Relaxed structures from a DFT study of Mg on Ge's site in GeO2 (P42/mnm)

They can include metastable forms and reference structures, such as a clean host or a free molecule. Learned potentials proposed many of the starting structures, and made any amorphous part.

A periodic cell (Ge31MgO64, charge -2), relaxed in r2SCAN:
96
Lattice="0 8.8233 -5.7402 8.8233 0 -5.7402 -8.8233 0 -5.7402" pbc="T T T"
O 0.89 7.931 -15.707
O -1.359 7.467 -14.346
O 0.852 3.559 -12.92
O -0.859 5.274 -12.914
Ge -2.207 6.617 -12.923
Ge 2.203 6.62 -12.917
O -3.551 7.964 -12.914
O 0.857 7.966 -12.91
O 5.265 7.972 -12.92
O -1.358 3.076 -11.482
Ge -0.007 4.401 -11.482
O -3.064 5.761 -11.481
O 1.347 5.755 -11.482
O -5.75 7.467 -11.482
O -1.352 7.473 -11.481
O 3.068 7.477 -11.482
Ge -4.424 8.818 -11.482
Ge 2.2 2.201 -10.065
Ge 6.623 6.624 -10.065
O 0.857 7.966 -10.053
O -0.892 0.894 -9.967
Ge -2.176 2.176 -10.036
O -3.551 3.55 -10.047
O 0.851 3.558 -10.044
O 5.271 3.553 -10.044
O -5.273 5.275 -10.047
O -0.859 5.275 -10.05
O 3.551 5.273 -10.044
Ge -6.649 6.649 -10.036
Ge -2.207 6.618 -10.04
Ge 2.203 6.62 -10.047
O -3.551 7.965 -10.05
O 5.264 7.971 -10.044
Ge -0.001 0.001 -8.651
O -3.098 1.367 -8.595
O 1.358 1.358 -8.606
O 5.725 1.368 -8.628
O -5.758 3.068 -8.605
O -1.368 3.099 -8.595
O 3.066 3.068 -8.618
O 7.456 3.099 -8.628
Ge -4.412 4.412 -8.615
Ge -0.001 4.413 -8.612
Ge 4.411 4.413 -8.608
O -7.457 5.726 -8.595
O 1.367 5.726 -8.628
O -3.067 5.758 -8.604
O 5.757 5.758 -8.618
O -5.727 7.458 -8.596
O -1.359 7.467 -8.618
O 3.097 7.458 -8.628
O 0.89 7.932 -7.257
O -5.266 0.854 -7.18
O -0.858 0.859 -7.171
O 3.55 0.861 -7.174
Ge -6.624 2.201 -7.158
Ge -2.205 2.205 -7.177
Ge 2.206 2.207 -7.183
Ge 6.647 2.176 -7.187
O -3.553 3.552 -7.179
O 0.859 3.55 -7.174
O 5.273 3.551 -7.176
O -5.272 5.273 -7.179
O -0.852 5.268 -7.18
O 3.55 5.275 -7.175
Ge -2.2 6.625 -7.158
Ge 2.174 6.649 -7.188
Ge -0.001 0.001 -5.742
Ge 4.423 0.007 -5.742
O -3.07 1.348 -5.742
O -7.426 1.399 -5.742
O 1.351 1.352 -5.742
O 5.748 1.358 -5.741
O -5.732 3.094 -5.741
O -1.348 3.071 -5.742
O 3.063 3.065 -5.742
Ge -4.412 4.413 -5.742
Ge 0.006 4.425 -5.742
Ge 4.411 4.412 -5.741
O -3.093 5.732 -5.741
O 1.358 5.748 -5.742
O -1.399 7.427 -5.741
O -5.266 0.854 -4.304
O -0.858 0.859 -4.313
O 3.55 0.861 -4.31
Ge -2.205 2.205 -4.308
Ge 2.206 2.207 -4.3
O 0.858 3.55 -4.31
O -0.852 5.267 -4.304
Ge -4.412 0.001 -2.871
Ge 4.411 0.001 -2.871
O 1.358 1.359 -2.877
Ge -0.001 4.413 -2.871
Ge -0.001 0.001 -2.833
O -0.892 0.893 -1.517
Mg 0 0.001 -0.002

A periodic cell (Ge31MgO64), relaxed in r2SCAN:
96
Lattice="0 8.8233 -5.7402 8.8233 0 -5.7402 -8.8233 0 -5.7402" pbc="T T T"
O 0.89 7.932 -15.706
O -1.356 7.469 -14.351
O 0.858 3.56 -12.918
O -0.862 5.272 -12.916
Ge -2.207 6.618 -12.919
Ge 2.202 6.621 -12.914
O -3.553 7.963 -12.916
O 0.858 7.965 -12.909
O 5.264 7.966 -12.918
O -1.353 3.071 -11.482
Ge -0.005 4.408 -11.482
O -3.066 5.758 -11.482
O 1.345 5.756 -11.482
O -5.754 7.473 -11.482
O -1.351 7.475 -11.482
O 3.067 7.479 -11.482
Ge -4.417 8.82 -11.482
Ge 2.207 2.21 -10.059
Ge 6.614 6.616 -10.06
O 0.858 7.965 -10.054
O -0.892 0.893 -9.967
Ge -2.187 2.187 -10.036
O -3.55 3.551 -10.048
O 0.857 3.56 -10.046
O 5.272 3.552 -10.043
O -5.274 5.275 -10.048
O -0.861 5.273 -10.047
O 3.551 5.274 -10.044
Ge -6.637 6.638 -10.036
Ge -2.207 6.618 -10.045
Ge 2.203 6.621 -10.05
O -3.553 7.963 -10.047
O 5.263 7.966 -10.046
Ge -0.001 0.001 -8.633
O -3.092 1.363 -8.598
O 1.355 1.355 -8.61
O 5.731 1.363 -8.626
O -5.757 3.068 -8.61
O -1.363 3.094 -8.598
O 3.066 3.068 -8.614
O 7.461 3.093 -8.626
Ge -4.412 4.413 -8.613
Ge 0 4.413 -8.611
Ge 4.41 4.413 -8.61
O -7.462 5.732 -8.598
O 1.362 5.732 -8.626
O -3.067 5.757 -8.609
O 5.756 5.758 -8.614
O -5.732 7.463 -8.598
O -1.357 7.469 -8.613
O 3.091 7.463 -8.626
O 0.89 7.933 -7.257
O -5.264 0.86 -7.178
O -0.859 0.861 -7.17
O 3.552 0.863 -7.176
Ge -6.615 2.209 -7.164
Ge -2.204 2.204 -7.174
Ge 2.205 2.207 -7.179
Ge 6.636 2.187 -7.188
O -3.552 3.552 -7.18
O 0.86 3.552 -7.176
O 5.273 3.55 -7.176
O -5.273 5.274 -7.18
O -0.858 5.266 -7.178
O 3.55 5.275 -7.175
Ge -2.208 6.616 -7.163
Ge 2.185 6.638 -7.188
Ge -0.001 0.001 -5.741
Ge 4.415 0.005 -5.742
O -3.068 1.346 -5.742
O -7.429 1.396 -5.742
O 1.35 1.351 -5.741
O 5.753 1.353 -5.742
O -5.733 3.092 -5.741
O -1.346 3.069 -5.742
O 3.065 3.067 -5.742
Ge -4.412 4.413 -5.742
Ge 0.004 4.417 -5.742
Ge 4.411 4.412 -5.742
O -3.092 5.733 -5.741
O 1.352 5.754 -5.742
O -1.395 7.43 -5.741
O -5.264 0.86 -4.306
O -0.86 0.861 -4.313
O 3.551 0.862 -4.308
Ge -2.204 2.204 -4.311
Ge 2.206 2.207 -4.304
O 0.86 3.553 -4.307
O -0.859 5.265 -4.305
Ge -4.412 0.001 -2.871
Ge -0.001 0.001 -2.85
Ge 4.411 0.001 -2.871
O 1.354 1.356 -2.872
Ge -0.001 4.412 -2.871
O -0.892 0.892 -1.517
Mg 0 0.002 -0.001

A periodic cell (Ge31MgO64, atomic moments summing to 1.7 μB), relaxed in r2SCAN:
96
Lattice="0 8.8233 -5.7402 8.8233 0 -5.7402 -8.8233 0 -5.7402" pbc="T T T"
O 0.89 7.933 -15.703
O -1.352 7.474 -14.351
Ge 0.003 8.821 -14.363
O 0.854 3.556 -12.918
O -0.86 5.276 -12.916
Ge -2.21 6.615 -12.919
Ge 2.208 6.617 -12.914
O -3.549 7.965 -12.916
O 0.86 7.964 -12.906
O 5.268 7.971 -12.918
O -1.351 3.068 -11.481
Ge -0.005 4.406 -11.482
O -3.066 5.759 -11.482
O 1.347 5.755 -11.482
O -5.757 7.474 -11.482
O -1.349 7.476 -11.482
O 3.069 7.476 -11.482
Ge -4.419 8.82 -11.482
Ge 2.21 2.211 -10.061
Ge 2.207 6.617 -10.05
Ge 6.613 6.614 -10.062
O 0.859 7.965 -10.055
O -0.893 0.893 -9.961
Ge -2.199 2.199 -10.038
O -3.554 3.554 -10.047
O 0.853 3.556 -10.045
O 5.271 3.553 -10.044
O -5.272 5.273 -10.048
O -0.859 5.276 -10.047
O 3.552 5.272 -10.043
Ge -6.63 6.63 -10.037
Ge -2.21 6.615 -10.045
O -3.549 7.965 -10.047
O 5.268 7.971 -10.045
O -3.09 1.364 -8.599
O 1.351 1.353 -8.611
O 5.732 1.364 -8.625
O -5.759 3.067 -8.608
O -1.364 3.091 -8.6
O 3.065 3.066 -8.615
O 7.46 3.091 -8.626
Ge -4.414 4.414 -8.614
Ge 0 4.413 -8.611
Ge 4.413 4.411 -8.609
O -7.461 5.734 -8.598
O 1.363 5.734 -8.624
O -3.066 5.759 -8.608
O 5.758 5.759 -8.615
O -5.733 7.461 -8.599
O -1.352 7.472 -8.612
O 3.089 7.461 -8.624
O 0.891 7.932 -7.262
O -5.269 0.855 -7.179
O -0.86 0.861 -7.169
O 3.548 0.86 -7.176
Ge -6.614 2.211 -7.162
Ge -2.208 2.208 -7.174
Ge 2.209 2.211 -7.179
Ge 6.629 2.195 -7.187
O 0.858 3.549 -7.176
O -3.553 3.553 -7.181
O 5.271 3.553 -7.175
O -5.272 5.272 -7.179
O -0.854 5.269 -7.179
O 3.552 5.272 -7.177
Ge -2.211 6.614 -7.161
Ge 2.197 6.627 -7.185
Ge -0.001 0.001 -5.742
Ge 4.418 0.005 -5.742
O -3.07 1.349 -5.742
O 1.348 1.35 -5.741
O -7.433 1.392 -5.741
O 5.755 1.352 -5.741
O -5.733 3.092 -5.741
O -1.348 3.071 -5.742
O 3.064 3.066 -5.742
Ge -4.412 4.413 -5.742
Ge 0.003 4.419 -5.742
Ge 4.411 4.413 -5.742
O -3.092 5.733 -5.741
O 1.35 5.757 -5.742
O -1.391 7.433 -5.742
O -5.269 0.855 -4.305
O -0.861 0.862 -4.317
O 3.548 0.86 -4.307
Ge -2.209 2.209 -4.31
Ge 2.209 2.21 -4.304
O 0.859 3.549 -4.307
O -0.855 5.269 -4.305
Ge -4.412 0.001 -2.871
Ge -0.004 0.004 -2.861
Ge 4.411 0.001 -2.872
O 1.351 1.352 -2.872
Ge -0.001 4.412 -2.871
O -0.891 0.892 -1.52
Mg 0 0.002 -0.001

A periodic cell (Ge31MgO64, charge -1, atomic moments summing to 0.9 μB), relaxed in r2SCAN:
96
Lattice="0 8.8233 -5.7402 8.8233 0 -5.7402 -8.8233 0 -5.7402" pbc="T T T"
O 0.89 7.933 -15.706
O -1.356 7.469 -14.349
O 0.855 3.559 -12.918
O -0.86 5.273 -12.916
Ge -2.206 6.618 -12.92
Ge 2.204 6.62 -12.915
O -3.552 7.964 -12.915
O 0.858 7.965 -12.909
O 5.265 7.969 -12.918
O -1.355 3.072 -11.482
Ge -0.006 4.406 -11.482
O -3.065 5.76 -11.482
O 1.346 5.755 -11.482
O -5.754 7.471 -11.482
O -1.351 7.474 -11.481
O 3.068 7.478 -11.482
Ge -4.419 8.819 -11.482
Ge 2.206 2.208 -10.06
Ge 6.616 6.618 -10.06
O 0.859 7.965 -10.054
O -0.891 0.892 -9.967
Ge -2.184 2.185 -10.035
O -3.551 3.551 -10.048
O 0.854 3.558 -10.046
O 5.271 3.553 -10.044
O -5.273 5.275 -10.048
O -0.86 5.274 -10.048
O 3.552 5.273 -10.044
Ge -6.64 6.64 -10.035
Ge -2.206 6.618 -10.043
Ge 2.204 6.62 -10.05
O -3.552 7.964 -10.048
O 5.264 7.969 -10.046
Ge -0.001 0.002 -8.635
O -3.094 1.364 -8.597
O 1.356 1.356 -8.609
O 5.73 1.365 -8.627
O -5.758 3.068 -8.609
O -1.365 3.095 -8.597
O 3.066 3.068 -8.614
O 7.459 3.094 -8.627
Ge -4.412 4.412 -8.614
Ge -0.001 4.413 -8.612
Ge 4.41 4.413 -8.61
O -7.46 5.73 -8.597
O 1.364 5.73 -8.627
O -3.067 5.758 -8.609
O 5.756 5.758 -8.614
O -5.731 7.461 -8.597
O -1.357 7.469 -8.614
O 3.093 7.461 -8.627
O 0.89 7.933 -7.257
O -5.266 0.857 -7.178
O -0.86 0.861 -7.169
O 3.551 0.862 -7.176
Ge -6.617 2.208 -7.164
Ge -2.205 2.205 -7.175
Ge 2.206 2.207 -7.18
Ge 6.639 2.185 -7.188
O -3.553 3.553 -7.179
O 0.859 3.551 -7.176
O 5.272 3.551 -7.176
O -5.272 5.273 -7.18
O -0.855 5.267 -7.178
O 3.55 5.275 -7.175
Ge -2.207 6.617 -7.164
Ge 2.183 6.64 -7.188
Ge -0.001 0.001 -5.742
Ge 4.417 0.006 -5.742
O -3.069 1.347 -5.742
O -7.429 1.396 -5.742
O 1.35 1.351 -5.742
O 5.752 1.355 -5.741
O -5.734 3.092 -5.741
O -1.347 3.07 -5.742
O 3.064 3.066 -5.742
Ge -4.412 4.413 -5.742
Ge 0.005 4.419 -5.742
Ge 4.411 4.412 -5.742
O -3.091 5.734 -5.741
O 1.354 5.753 -5.741
O -1.396 7.43 -5.741
O -5.266 0.857 -4.305
O -0.86 0.861 -4.314
O 3.55 0.861 -4.308
Ge -2.205 2.205 -4.31
Ge 2.206 2.207 -4.303
O 0.859 3.552 -4.308
O -0.856 5.266 -4.306
Ge -4.412 0.001 -2.871
Ge 4.411 0.001 -2.871
O 1.355 1.357 -2.874
Ge -0.001 4.412 -2.872
Ge 0 0.001 -2.848
O -0.891 0.892 -1.517
Mg 0 0.001 -0.001

A periodic cell (Ge77MgO156, charge -2), relaxed in r2SCAN:
234
Lattice="0 13.235 2.8701 -13.235 0 2.8701 8.8233 4.4117 11.4803" pbc="T T T"
Mg 0 0 0
O -5.281 0.857 1.434
Ge -2.171 2.172 1.447
O -0.856 5.282 1.433
O -0.89 0.891 1.518
O -11.832 1.403 2.869
O -7.478 1.35 2.872
O -3.105 1.372 2.891
O 1.362 1.362 2.874
O -10.132 3.103 2.87
O -5.757 3.063 2.873
O -1.372 3.105 2.891
Ge -8.816 4.419 2.87
Ge -4.404 4.404 2.869
Ge -0.007 4.414 2.871
O -7.473 5.762 2.87
O -3.063 5.757 2.873
O 1.35 5.758 2.872
O -5.762 7.473 2.87
O -1.35 7.479 2.872
Ge -4.419 8.816 2.87
Ge 0.005 8.836 2.87
O -3.103 10.132 2.871
O -1.403 11.832 2.871
O -9.663 0.862 4.313
Ge -11.031 2.205 4.284
Ge -6.621 2.206 4.307
Ge -2.202 2.202 4.304
Ge 2.206 2.206 4.293
O -12.374 3.572 4.313
O -7.948 3.567 4.31
O -3.557 3.557 4.317
O 0.86 3.561 4.308
O -9.669 5.289 4.308
O -5.272 5.272 4.303
O -0.853 5.283 4.311
Ge -11.031 6.617 4.304
Ge -6.622 6.621 4.308
Ge -2.206 6.621 4.307
Ge 2.203 6.621 4.304
O -3.567 7.948 4.311
O -7.969 7.968 4.307
O 0.855 7.954 4.305
O -9.689 9.69 4.302
O -5.289 9.669 4.308
O -0.862 9.663 4.314
Ge -6.617 11.031 4.304
Ge -2.205 11.031 4.285
O -3.573 12.374 4.314
O 0.89 12.344 4.388
O -10.164 3.072 5.732
O -5.759 3.064 5.744
O -1.351 3.068 5.744
O 3.064 3.063 5.733
Ge -8.827 4.412 5.738
Ge -4.415 4.415 5.743
Ge -0.001 4.413 5.739
O -7.477 5.762 5.743
O -3.063 5.758 5.744
O 1.347 5.758 5.741
O -10.174 7.479 5.74
O -5.762 7.477 5.743
O -1.35 7.475 5.746
O 3.061 7.476 5.74
Ge -8.84 8.84 5.74
Ge -4.413 8.826 5.738
Ge 0.004 8.823 5.742
O -11.879 10.16 5.74
O -7.479 10.173 5.74
O -3.072 10.163 5.733
O -10.16 11.879 5.74
O -5.759 11.886 5.743
O -1.362 11.873 5.745
Ge -8.836 13.23 5.74
Ge -4.414 13.242 5.741
Ge 0 13.235 5.702
O 1.371 10.13 5.761
Ge -6.618 2.207 7.179
Ge -2.206 2.206 7.175
O -7.965 3.556 7.176
O -3.556 3.556 7.179
O 0.859 3.555 7.173
O 5.262 3.551 7.171
O -9.682 5.273 7.175
O -5.272 5.272 7.179
O -0.857 5.271 7.177
O 3.54 5.263 7.17
Ge -6.624 6.623 7.176
Ge -2.207 6.618 7.179
Ge 2.205 6.617 7.175
O -7.971 7.971 7.173
O -3.556 7.965 7.176
O 0.851 7.951 7.181
O -9.691 9.691 7.177
O -5.273 9.682 7.175
O -0.86 9.674 7.18
O 3.557 9.679 7.19
Ge -6.621 11.032 7.174
Ge -2.207 11.029 7.164
Ge 2.203 11.032 7.175
Ge -11.065 11.064 7.187
O -7.955 12.38 7.175
O -3.562 12.375 7.179
O 0.859 12.376 7.181
O -5.283 14.088 7.181
O -0.858 14.093 7.182
O -5.763 3.061 8.612
O -1.344 3.061 8.606
O 3.063 3.062 8.604
Ge -8.825 4.413 8.609
Ge -4.412 4.413 8.623
Ge 0.002 4.41 8.61
Ge 4.411 4.416 8.609
O -7.481 5.763 8.607
O -3.06 5.763 8.611
O 1.347 5.758 8.609
O 5.719 5.783 8.589
O -5.763 7.482 8.606
O -1.348 7.475 8.617
O 3.064 7.473 8.61
Ge -8.835 8.835 8.608
Ge -4.413 8.825 8.609
Ge 0.002 8.821 8.612
Ge 4.423 8.812 8.613
O -7.476 10.174 8.611
O -3.064 10.171 8.604
O 1.351 10.165 8.614
O -10.131 11.864 8.631
O -5.759 11.889 8.611
O -1.351 11.884 8.61
O 3.07 11.884 8.614
Ge -8.823 13.231 8.611
Ge -4.414 13.237 8.61
Ge 0.001 13.234 8.598
Ge 4.414 13.234 8.611
O -7.475 14.585 8.617
O -3.068 14.585 8.614
O 1.351 14.586 8.609
O -3.553 3.553 10.039
O 0.872 3.558 10.039
O -5.27 5.271 10.039
O -0.85 5.271 10.042
O 3.543 5.266 10.045
Ge -6.615 6.615 10.046
Ge 2.209 6.615 10.046
Ge 6.653 6.582 10.034
O -7.968 7.968 10.031
O -3.551 7.973 10.04
O 0.861 7.964 10.045
O 5.279 7.955 10.043
O -5.263 9.695 10.04
O -0.855 9.682 10.044
O 3.56 9.676 10.048
Ge -6.617 11.03 10.045
Ge -2.205 11.028 10.042
Ge 2.212 11.024 10.044
O -3.555 12.376 10.044
O 0.86 12.375 10.042
O 5.271 12.374 10.046
O -9.674 14.096 10.05
O -5.271 14.092 10.048
O -0.856 14.091 10.041
O 3.554 14.09 10.045
Ge 2.207 15.44 10.041
Ge -2.205 6.617 10.057
O -7.952 12.384 10.05
Ge -4.412 4.412 11.519
Ge 0.003 4.405 11.48
Ge 4.425 4.417 11.481
O -3.049 5.774 11.476
O 1.347 5.761 11.478
O 5.749 5.768 11.48
O -5.783 7.516 11.459
O -1.339 7.483 11.488
O 3.067 7.473 11.48
O 7.467 7.487 11.48
Ge -4.416 8.824 11.479
Ge 0.002 8.821 11.483
Ge 4.428 8.807 11.481
O -7.472 10.171 11.48
O -3.062 10.171 11.474
O 1.351 10.17 11.477
O 5.762 10.168 11.48
O -5.759 11.888 11.48
O -1.348 11.888 11.476
O 3.065 11.885 11.478
Ge -4.41 13.233 11.481
Ge 0.004 13.231 11.477
Ge 4.415 13.234 11.483
O -7.475 14.583 11.487
O -3.061 14.579 11.477
O 1.347 14.583 11.476
O 5.752 14.575 11.489
O -5.302 5.302 12.832
O -0.839 5.273 12.907
Ge -2.207 6.616 12.935
Ge 2.206 6.616 12.917
O -3.549 7.984 12.907
O 0.877 7.977 12.912
O 5.278 7.957 12.919
O -5.266 9.693 12.915
O -0.844 9.699 12.91
O 3.557 9.678 12.914
Ge -6.615 11.026 12.917
Ge -2.206 11.025 12.914
Ge 2.21 11.025 12.913
Ge 6.619 11.03 12.917
O -3.559 12.363 12.91
O 0.86 12.375 12.917
O 5.258 12.358 12.913
O -5.271 14.086 12.913
O -0.854 14.089 12.903
O 3.537 14.08 12.91
O 7.963 14.074 12.907
Ge -6.617 15.441 12.928
Ge -2.209 15.445 12.916
Ge 2.21 15.44 12.914
Ge 6.62 15.442 12.936
O 5.251 16.784 12.907
O -3.061 10.168 14.349
O -5.761 11.888 14.348
O -1.349 11.89 14.347
Ge -4.405 13.233 14.35
O -3.04 14.542 14.329
O 1.345 14.584 14.347
O -5.774 16.285 14.346
O -1.307 16.275 14.329
O 3.067 16.297 14.349
Ge -4.416 8.811 14.35
Ge -0.008 13.243 14.352
O -3.521 16.756 15.702
O -3.555 12.365 15.787
Ge -2.241 15.475 15.773
O 0.87 16.79 15.787

A periodic cell (Ge31MgO64, charge -2), relaxed in HSE06:
96
Lattice="0 8.8233 -5.7402 8.8233 0 -5.7402 -8.8233 0 -5.7402" pbc="T T T"
O 0.889 7.933 -15.686
O -1.368 7.458 -14.345
O 0.847 3.565 -12.92
O -0.857 5.268 -12.914
Ge -2.208 6.618 -12.92
Ge 2.203 6.62 -12.915
O -3.558 7.967 -12.914
O 0.854 7.97 -12.905
O 5.258 7.976 -12.92
O -1.359 3.065 -11.482
Ge -0.009 4.399 -11.482
O -3.061 5.763 -11.482
O 1.352 5.758 -11.481
O -5.761 7.466 -11.482
O -1.356 7.469 -11.482
O 3.065 7.473 -11.482
Ge -4.426 8.816 -11.482
Ge 2.203 2.204 -10.069
Ge 6.619 6.621 -10.068
O 0.854 7.97 -10.059
Ge -2.169 2.169 -10.031
O -3.554 3.554 -10.048
O 0.847 3.565 -10.043
O 5.266 3.557 -10.043
O -5.271 5.272 -10.048
O -0.858 5.268 -10.05
O 3.556 5.268 -10.043
Ge -2.207 6.618 -10.044
Ge 2.204 6.62 -10.048
Ge -6.656 6.656 -10.031
O -3.558 7.967 -10.05
O 5.258 7.976 -10.043
O -0.891 0.892 -9.946
Ge -0.001 0.001 -8.644
O -3.094 1.37 -8.591
O 1.367 1.368 -8.605
O 5.729 1.369 -8.632
O -5.762 3.063 -8.607
O -1.37 3.095 -8.591
O 3.061 3.063 -8.617
O 7.454 3.095 -8.632
Ge -4.412 4.413 -8.617
Ge -0.001 4.413 -8.612
Ge 4.411 4.413 -8.606
O -7.454 5.731 -8.592
O 1.369 5.73 -8.632
O -3.062 5.762 -8.607
O 5.761 5.762 -8.617
O -5.731 7.455 -8.591
O -1.368 7.457 -8.619
O 3.093 7.456 -8.632
O 0.889 7.933 -7.277
O -5.259 0.849 -7.18
O -0.855 0.856 -7.165
O 3.557 0.858 -7.174
Ge -6.621 2.204 -7.155
Ge -2.205 2.205 -7.175
Ge 2.206 2.208 -7.18
Ge 6.655 2.169 -7.193
O -3.557 3.557 -7.181
O 0.856 3.558 -7.174
O 5.27 3.553 -7.175
O -5.267 5.268 -7.181
O -0.848 5.26 -7.18
O 3.552 5.272 -7.176
Ge -2.204 6.621 -7.155
Ge 2.168 6.656 -7.193
Ge 0 0.001 -5.742
Ge 4.425 0.009 -5.741
O -7.411 1.413 -5.742
O -3.066 1.353 -5.741
O 1.355 1.356 -5.742
O 5.76 1.359 -5.742
O -5.728 3.097 -5.742
O -1.353 3.067 -5.741
O 3.06 3.062 -5.741
Ge -4.412 4.413 -5.742
Ge 0.008 4.427 -5.741
Ge 4.411 4.413 -5.742
O -3.096 5.728 -5.742
O 1.358 5.761 -5.742
O -1.414 7.412 -5.742
O -5.26 0.849 -4.303
O -0.855 0.856 -4.319
O 3.557 0.859 -4.31
Ge -2.205 2.205 -4.307
Ge 2.206 2.208 -4.303
O 0.857 3.558 -4.309
O -0.848 5.261 -4.303
Ge -4.412 0.001 -2.872
Ge 4.411 0.001 -2.872
O 1.367 1.368 -2.878
Ge 0 4.413 -2.872
Ge -0.001 0.001 -2.839
O -0.891 0.892 -1.537
Mg 0 0.001 -0.002

A periodic cell (Ge31MgO64, charge -1, net moment 1 μB), relaxed in HSE06:
96
Lattice="0 8.8233 -5.7402 8.8233 0 -5.7402 -8.8233 0 -5.7402" pbc="T T T"
O 0.885 7.934 -15.684
O -1.361 7.49 -14.361
Ge 0.077 8.745 -14.306
O 0.839 3.561 -12.918
O -0.86 5.274 -12.916
Ge -2.21 6.623 -12.92
Ge 2.224 6.596 -12.91
O 0.878 7.943 -12.865
O -3.555 7.97 -12.922
O 5.256 7.979 -12.918
O 1.393 1.412 -11.471
O -1.356 3.051 -11.469
Ge 0 4.409 -11.484
O 1.361 5.75 -11.478
O -3.069 5.767 -11.485
O 7.405 7.427 -11.471
O -5.765 7.469 -11.485
O -1.359 7.469 -11.481
O 3.069 7.462 -11.479
Ge -4.427 8.817 -11.488
Ge 4.412 8.821 -11.482
Ge 2.218 2.209 -10.076
O -3.59 3.586 -10.054
O -0.864 5.262 -10.054
Ge 6.612 6.604 -10.073
O -3.563 7.968 -10.054
O 0.853 7.966 -10.054
Ge -2.289 2.286 -10.047
O 5.271 3.548 -10.046
O 0.846 3.559 -10.045
O -5.279 5.278 -10.05
O 3.565 5.258 -10.046
Ge -6.647 6.644 -10.037
Ge -2.216 6.618 -10.041
Ge 2.208 6.612 -10.047
O 5.26 7.971 -10.045
O -0.9 0.898 -9.948
O -3.065 1.352 -8.623
O 1.334 1.358 -8.622
O 5.731 1.365 -8.631
O -5.766 3.072 -8.606
O -1.357 3.065 -8.623
O 3.053 3.051 -8.619
O 7.453 3.092 -8.632
Ge -4.432 4.429 -8.606
Ge 0.008 4.423 -8.617
Ge 4.416 4.404 -8.614
O -7.456 5.735 -8.592
O 1.374 5.726 -8.635
O -3.072 5.762 -8.607
O 5.77 5.765 -8.617
O 3.094 7.449 -8.636
O -5.739 7.456 -8.592
O -1.37 7.459 -8.622
Ge -0.001 8.821 -8.58
Ge 4.399 8.813 -8.618
O 0.9 7.92 -7.297
O -0.836 0.837 -7.175
O -5.258 0.853 -7.187
O 3.549 0.857 -7.175
Ge -6.629 2.202 -7.162
Ge -2.197 2.194 -7.182
Ge 2.199 2.208 -7.179
Ge 6.658 2.164 -7.202
O -3.551 3.549 -7.195
O 0.849 3.55 -7.182
O 5.266 3.553 -7.172
O -5.262 5.264 -7.171
O -0.854 5.257 -7.186
O 3.55 5.271 -7.192
Ge -2.204 6.626 -7.163
Ge 2.173 6.648 -7.196
O -3.057 1.345 -5.751
O -5.729 3.089 -5.751
O -1.35 3.057 -5.752
Ge 4.385 4.435 -5.76
Mg 0.042 8.776 -5.784
Ge -0.002 -0.001 -5.72
O 1.354 1.355 -5.74
O 5.772 1.352 -5.73
O 3.051 3.067 -5.743
Ge -4.401 4.398 -5.742
Ge 0.005 4.424 -5.747
O -3.088 5.724 -5.75
O 1.353 5.761 -5.746
O -5.262 0.849 -4.306
O -0.855 0.854 -4.313
O 3.56 0.863 -4.314
Ge -2.203 2.2 -4.311
Ge 2.203 2.214 -4.298
O 0.851 3.558 -4.314
O -0.85 5.261 -4.305
Ge -4.412 0 -2.873
O 1.363 1.365 -2.88
Ge -0.002 4.41 -2.872
O -0.887 0.887 -1.528

A periodic cell (Ge31MgO64), relaxed in HSE06:
96
Lattice="0 8.8233 -5.7402 8.8233 0 -5.7402 -8.8233 0 -5.7402" pbc="T T T"
O 0.89 7.933 -15.689
O -1.362 7.463 -14.353
O 0.854 3.566 -12.917
O -0.858 5.266 -12.916
Ge -2.208 6.617 -12.917
Ge 2.203 6.621 -12.913
O -3.559 7.967 -12.916
O 0.854 7.969 -12.907
O 5.258 7.97 -12.917
O -1.352 3.058 -11.482
Ge -0.004 4.41 -11.481
O -3.062 5.762 -11.482
O 1.351 5.761 -11.482
O -5.767 7.473 -11.482
O -1.356 7.469 -11.482
O 3.062 7.473 -11.482
Ge -4.415 8.821 -11.482
Ge 2.214 2.216 -10.062
Ge 6.608 6.61 -10.061
O 0.854 7.969 -10.057
Ge -2.186 2.187 -10.031
O -3.555 3.555 -10.049
O 0.853 3.564 -10.046
O 5.267 3.556 -10.042
O -5.27 5.271 -10.048
O -0.858 5.267 -10.048
O 3.555 5.269 -10.043
Ge -6.638 6.639 -10.032
Ge -2.207 6.617 -10.046
Ge 2.203 6.621 -10.049
O -3.559 7.966 -10.047
O 5.259 7.971 -10.046
O -0.891 0.892 -9.95
Ge -0.001 0.002 -8.624
O -3.087 1.364 -8.597
O 1.362 1.363 -8.613
O 5.737 1.364 -8.626
O -5.762 3.063 -8.611
O -1.365 3.088 -8.597
O 3.061 3.064 -8.613
O 7.46 3.087 -8.626
Ge -4.412 4.413 -8.614
Ge -0.001 4.413 -8.612
Ge 4.411 4.413 -8.609
O -7.461 5.738 -8.596
O 1.363 5.737 -8.627
O -3.063 5.761 -8.611
O 5.76 5.762 -8.613
O -5.738 7.461 -8.596
O -1.363 7.463 -8.611
O 3.086 7.461 -8.627
O 0.89 7.933 -7.274
O -5.26 0.855 -7.177
O -0.855 0.856 -7.166
O 3.558 0.859 -7.176
Ge -6.609 2.215 -7.162
Ge -2.204 2.205 -7.174
Ge 2.206 2.208 -7.177
Ge 6.636 2.187 -7.192
O -3.557 3.557 -7.181
O 0.856 3.558 -7.176
O 5.269 3.555 -7.175
O -5.268 5.269 -7.181
O -0.854 5.261 -7.177
O 3.554 5.271 -7.175
Ge -2.215 6.609 -7.163
Ge 2.185 6.638 -7.192
Ge 0 0.001 -5.742
Ge 4.414 0.005 -5.742
O -7.417 1.408 -5.742
O -3.063 1.352 -5.741
O 1.355 1.356 -5.742
O 5.765 1.352 -5.742
O -5.731 3.094 -5.742
O -1.352 3.064 -5.741
O 3.061 3.063 -5.742
Ge -4.412 4.413 -5.741
Ge 0.003 4.416 -5.742
Ge 4.411 4.413 -5.742
O -3.093 5.732 -5.742
O 1.351 5.767 -5.741
O -1.408 7.417 -5.742
O -5.26 0.855 -4.306
O -0.855 0.856 -4.317
O 3.557 0.859 -4.307
Ge -2.204 2.205 -4.309
Ge 2.206 2.208 -4.306
O 0.857 3.559 -4.307
O -0.855 5.26 -4.306
Ge -4.412 0.001 -2.872
Ge 0 0.001 -2.859
Ge 4.411 0.001 -2.872
O 1.361 1.363 -2.87
Ge -0.001 4.413 -2.872
O -0.891 0.892 -1.534
Mg -0.001 0.001 -0.001
